Relaxed structures: Pb3ZrHf2O9

In Pb3ZrHf2O9, every Pb atom was replaced by Ge, Sr or Ba. Each began in the structure of Pb3ZrHf2O9, and the atoms and the lattice relaxed within its symmetry.

Sr3ZrHf2O9 (P4/mmm), unstable to distortion according to a learned potential, relaxed in LDA (VASP):
{"group": "P4/mmm", "cell": {"a": 4.077, "c": 12.233}, "sites": [["Hf", "2h", 0.5, 0.5, 0.166], ["O", "1c", 0.5, 0.5, 0], ["O", "2e", 0, 0.5, 0.5], ["O", "2h", 0.5, 0.5, 0.3318], ["O", "4i", 0, 0.5, 0.166], ["Sr", "1a", 0, 0, 0], ["Sr", "2g", 0, 0, 0.3319], ["Zr", "1d", 0.5, 0.5, 0.5]]}

Ba3ZrHf2O9 (P4/mmm), relaxed in LDA (VASP):
{"group": "P4/mmm", "cell": {"a": 4.128, "c": 12.387}, "sites": [["Ba", "1a", 0, 0, 0], ["Ba", "2g", 0, 0, 0.3322], ["Hf", "2h", 0.5, 0.5, 0.166], ["O", "1c", 0.5, 0.5, 0], ["O", "2e", 0, 0.5, 0.5], ["O", "2h", 0.5, 0.5, 0.3318], ["O", "4i", 0, 0.5, 0.1661], ["Zr", "1d", 0.5, 0.5, 0.5]]}

Ba3ZrHf2O9 (P4/mmm), held on the lattice of Pb3ZrHf2O9, relaxed in LDA (VASP):
{"group": "P4/mmm", "cell": {"a": 4.089, "c": 12.272}, "sites": [["Ba", "1a", 0, 0, 0], ["Ba", "2g", 0, 0, 0.3323], ["Hf", "2h", 0.5, 0.5, 0.166], ["O", "1c", 0.5, 0.5, 0], ["O", "2e", 0, 0.5, 0.5], ["O", "2h", 0.5, 0.5, 0.3319], ["O", "4i", 0, 0.5, 0.1661], ["Zr", "1d", 0.5, 0.5, 0.5]]}
